Relaxed structures: Si2GeSn

Biaxial strain was applied to Si2GeSn in the (001) plane. Positive strain is tensile. Indices refer to the conventional cell of the ordered crystal (Pmm2). On the tetragonal axes of the simpler crystal in which Si and Ge aren't told apart, (001) is of the type {001}. The atoms and the rest of the lattice relaxed, so that the only stress is the imposed one.

Si2GeSn (Pmm2), relaxed in PBEsol (Quantum ESPRESSO):
{"group": "Pmm2", "cell": {"a": 4.052, "b": 4.074, "c": 5.779}, "sites": [["Ge", "1a", 0, 0, 0.4748], ["Si", "1b", 0, 0.5, 0.2456], ["Si", "1d", 0.5, 0.5, 0.0243], ["Sn", "1c", 0.5, 0, 0.7553]]}

Si2GeSn (Pmm2), relaxed in rev-vdW-DF2 (CP2K):
{"group": "Pmm2", "cell": {"a": 4.101, "b": 4.133, "c": 5.864}, "sites": [["Ge", "1a", 0, 0, 0.4747], ["Si", "1b", 0, 0.5, 0.2443], ["Si", "1d", 0.5, 0.5, 0.0247], ["Sn", "1c", 0.5, 0, 0.7563]]}

Si2GeSn (Pmm2), +0.75% biaxial strain in the (001) plane, relaxed in PBEsol (Quantum ESPRESSO):
{"group": "Pmm2", "cell": {"a": 4.082, "b": 4.105, "c": 5.745}, "sites": [["Ge", "1a", 0, 0, 0.4748], ["Si", "1b", 0, 0.5, 0.2456], ["Si", "1d", 0.5, 0.5, 0.0243], ["Sn", "1c", 0.5, 0, 0.7553]]}

Si2GeSn (Pmm2), +0.75% biaxial strain in the (001) plane, relaxed in LDA (VASP):
{"group": "Pmm2", "cell": {"a": 4.061, "b": 4.082, "c": 5.706}, "sites": [["Ge", "1a", 0, 0, 0.4753], ["Si", "1b", 0, 0.5, 0.246], ["Si", "1d", 0.5, 0.5, 0.0238], ["Sn", "1c", 0.5, 0, 0.7549]]}

Si2GeSn (Pmm2), +0.75% biaxial strain in the (001) plane, relaxed in rev-vdW-DF2 (CP2K):
{"group": "Pmm2", "cell": {"a": 4.133, "b": 4.164, "c": 5.83}, "sites": [["Ge", "1a", 0, 0, 0.4747], ["Si", "1b", 0, 0.5, 0.2443], ["Si", "1d", 0.5, 0.5, 0.0246], ["Sn", "1c", 0.5, 0, 0.7564]]}

Si2GeSn (Pmm2), +1.5% biaxial strain in the (001) plane, relaxed in PBEsol (Quantum ESPRESSO):
{"group": "Pmm2", "cell": {"a": 4.112, "b": 4.136, "c": 5.707}, "sites": [["Ge", "1a", 0, 0, 0.4748], ["Si", "1b", 0, 0.5, 0.2455], ["Si", "1d", 0.5, 0.5, 0.0243], ["Sn", "1c", 0.5, 0, 0.7554]]}

Si2GeSn (Pmm2), +1.5% biaxial strain in the (001) plane, relaxed in rev-vdW-DF2 (CP2K):
{"group": "Pmm2", "cell": {"a": 4.163, "b": 4.195, "c": 5.795}, "sites": [["Ge", "1a", 0, 0, 0.4747], ["Si", "1b", 0, 0.5, 0.2443], ["Si", "1d", 0.5, 0.5, 0.0246], ["Sn", "1c", 0.5, 0, 0.7564]]}

Si2GeSn (Pmm2), +2.25% biaxial strain in the (001) plane, relaxed in PBEsol (Quantum ESPRESSO):
{"group": "Pmm2", "cell": {"a": 4.143, "b": 4.166, "c": 5.668}, "sites": [["Ge", "1a", 0, 0, 0.4747], ["Si", "1b", 0, 0.5, 0.2455], ["Si", "1d", 0.5, 0.5, 0.0244], ["Sn", "1c", 0.5, 0, 0.7554]]}

Si2GeSn (Pmm2), +2.25% biaxial strain in the (001) plane, relaxed in LDA (VASP):
{"group": "Pmm2", "cell": {"a": 4.121, "b": 4.143, "c": 5.629}, "sites": [["Ge", "1a", 0, 0, 0.4752], ["Si", "1b", 0, 0.5, 0.2459], ["Si", "1d", 0.5, 0.5, 0.0239], ["Sn", "1c", 0.5, 0, 0.755]]}

Si2GeSn (Pmm2), +2.25% biaxial strain in the (001) plane, relaxed in r2SCAN (GPAW):
{"group": "Pmm2", "cell": {"a": 4.155, "b": 4.177, "c": 5.7}, "sites": [["Ge", "1a", 0, 0, 0.4762], ["Si", "1b", 0, 0.5, 0.2455], ["Si", "1d", 0.5, 0.5, 0.0233], ["Sn", "1c", 0.5, 0, 0.755]]}

Si2GeSn (Pmm2), +2.25% biaxial strain in the (001) plane, relaxed in rev-vdW-DF2 (CP2K):
{"group": "Pmm2", "cell": {"a": 4.194, "b": 4.226, "c": 5.761}, "sites": [["Ge", "1a", 0, 0, 0.4747], ["Si", "1b", 0, 0.5, 0.2442], ["Si", "1d", 0.5, 0.5, 0.0246], ["Sn", "1c", 0.5, 0, 0.7565]]}

Si2GeSn (Pmm2), +2.25% biaxial strain in the (001) plane, other dimensions held, relaxed in PBEsol (Quantum ESPRESSO):
{"group": "Pmm2", "cell": {"a": 4.143, "b": 4.166, "c": 5.779}, "sites": [["Ge", "1a", 0, 0, 0.4753], ["Si", "1b", 0, 0.5, 0.2455], ["Si", "1d", 0.5, 0.5, 0.0239], ["Sn", "1c", 0.5, 0, 0.7553]]}

Si2GeSn (Pmm2), +2.25% biaxial strain in the (001) plane, other dimensions held, relaxed in LDA (VASP):
{"group": "Pmm2", "cell": {"a": 4.121, "b": 4.143, "c": 5.743}, "sites": [["Ge", "1a", 0, 0, 0.4758], ["Si", "1b", 0, 0.5, 0.2459], ["Si", "1d", 0.5, 0.5, 0.0233], ["Sn", "1c", 0.5, 0, 0.7549]]}

Si2GeSn (Pmm2), +2.25% biaxial strain in the (001) plane, other dimensions held, relaxed in rev-vdW-DF2 (CP2K):
{"group": "Pmm2", "cell": {"a": 4.194, "b": 4.226, "c": 5.863}, "sites": [["Ge", "1a", 0, 0, 0.4751], ["Si", "1b", 0, 0.5, 0.2442], ["Si", "1d", 0.5, 0.5, 0.0243], ["Sn", "1c", 0.5, 0, 0.7564]]}
